Computed properties of USbAsO6 (Cm)

This crystal was built from USb2O6 (C2/m) by making a 1 + 1 superlattice of Sb and As (001) planes.

r2SCAN+D3(BJ): meta-GGA DFT (our DFT code), gave the structure
HSE06+D3(BJ): hybrid DFT (our DFT code), relaxed for itself
rVV10: plane-wave DFT (our DFT code), relaxed for itself

Computing times, on virtual CPUs of a shared AMD EPYC server
Method | k-points | One run
r2SCAN+D3(BJ) (our DFT code) | 6×5×6 | 1.9 min on 1 CPU
rVV10 (our DFT code) | 6×5×6 | 72 s on 1 CPU
mTASK (VASP) | 6×5×6 | not given
mBJ (VASP) | 6×5×6 | not given
HISS+SOC (our DFT code) | 4×3×4 | 3.1 min on 12 CPUs
HSE06+D3(BJ) (our DFT code) | 4×3×4 | 1.8 min on 2 CPUs
One run is the wall time to compute the 9-atom cell from scratch, at fixed geometry with those k-points, plus any analysis of its bands, orbitals and charges, which differs between methods. Semilocal runs correct the energies, forces and stresses of HSE06+D3(BJ) (our DFT code) for a coarse k-mesh, and a single run's time leaves them out.

Spin-orbit coupling is left out of the properties listed below, though the crystal holds Sb. Spin-orbit coupling is strong in a 5f shell, and a method leaves it out unless its name or settings say otherwise. Spin-orbit coupling splits 5f bands by about 1 eV, so the gaps, masses and densities of states of a method without it are rough. HSE06+D3(BJ) (our DFT code): In tests on layered crystals, this functional made a layer's own lattice about 1% too small, and put the layers about 3% too close. The HSE06+D3(BJ) k-mesh is coarse, which can put its gap about 0.05 eV off.

Monoclinic, Cm (No. 8), with a = 13.225 Å, b = 3.983 Å, c = 5.003 Å, β = 103.0°
O 2a (0.5860, 0, 0.832), 2a (0.4189, 0, 0.155), 2a (0.2937, 0, 0.596), 2a (0.9295, 0, 0.618), 2a (0.0758, 0, 0.373), 2a (0.6960, 0, 0.395)
As 2a (0.1940, 0, 0.270)
Sb 2a (0.8037, 0, 0.766)
U 2a (0.5024, 0, 0.495)

Sb has 4 O at 1.97 to 2.16 Å; As has 4 O at 1.75 to 2.09 Å.

Property | r2SCAN+D3(BJ) | HSE06+D3(BJ) | rVV10
Band gap (eV) | 1.60 | 2.94 | 1.50
Formation energy (eV/atom) | −2.198 | n/a | −2.211
Volume per atom (Å³) | 14.27 | 14.02 | 14.72
Harmonic-mean hole mass (m_e) | 1.10 | 0.89 | 1.24

In r2SCAN+D3(BJ) the gap is direct; the conduction edge is mainly U f.

At 0 K, rVV10 finds it unstable, with imaginary vibration at the zone centre (down to 146i cm⁻¹).